Computed properties of CuAlSeS (Cm)

CuAlSeS was derived from CuGaSe2 (P3m1) by replacing Ga by Al, then replacing 50% of the Se by S in an ordered pattern.

How was it computed?
r2SCAN: meta-GGA DFT (our DFT code), gave the structure
PBEsol: plane-wave DFT (our DFT code), relaxed for itself

Computing times, on virtual CPUs of a shared AMD EPYC server
Method | k-points | One run
r2SCAN (our DFT code) | 5×6×6 | 3.4 min on 1 CPU
PBEsol (our DFT code) | 5×6×6 | 2.1 min on 1 CPU
MS-B86bl (VASP) | 5×6×6 | not given
r2SCAN+SOC (our DFT code) | 5×6×6 | 2.3 min on 6 CPUs
HSEsol (our DFT code) | 5×6×6 | 1.9 min on 8 CPUs
HSE06 (our DFT code) | 5×6×6 | 2.1 min on 8 CPUs
One run is the wall time to compute the 12-atom cell from scratch, at fixed geometry with those k-points, plus any analysis of its bands, orbitals and charges, which differs between methods.

The formation energy's elemental references include the S8 molecule. The density of states is a broadened average over interpolated bands, and can be 20% or more from the value at the Fermi level itself.

What does the calculation predict?
Formation energy (eV/atom): r2SCAN gives −0.728, PBEsol gives −0.594
Volume per atom (Å³): r2SCAN gives 20.11, PBEsol gives 19.79
Bulk modulus (GPa): PBEsol gives 76
Density of states within 0.4 eV of E_F (states/eV per atom): r2SCAN gives 0.10, PBEsol gives 0.15

It has no band gap in r2SCAN, and the states at the Fermi level are mainly Cu d and Se p.

What has been measured?
A sample of this composition has been made, with a cell that fits I-42d (quoted by Reshak et al., 2014).

What is known of its stability?
At 0 K, r2SCAN finds no imaginary vibration at the zone centre. Its r2SCAN energy of mixing from CuAlSe2 and CuAlS2 in the P3m1 structure is +15 meV/atom.

Where are the atoms?
The crystal is monoclinic (Cm). Its primitive cell in POSCAR format:
CuAlSeS
1.0
0.0028 -0.0016 6.3126
-5.7569 3.3237 -0.0034
-5.7534 -3.3177 -0.0017
Cu Al S Se
3 3 3 3
Direct
0.9716 0.0158 0.9837
0.9716 0.3328 0.3496
0.0178 0.6485 0.6667
0.4497 0.3252 0.6667
0.4604 0.6675 0.0093
0.4604 0.0101 0.3241
0.6081 0.0045 0.9964
0.6081 0.3342 0.337
0.1062 0.3253 0.6667
0.6225 0.6639 0.6667
0.0981 0.6668 0.0054
0.0981 0.0055 0.3279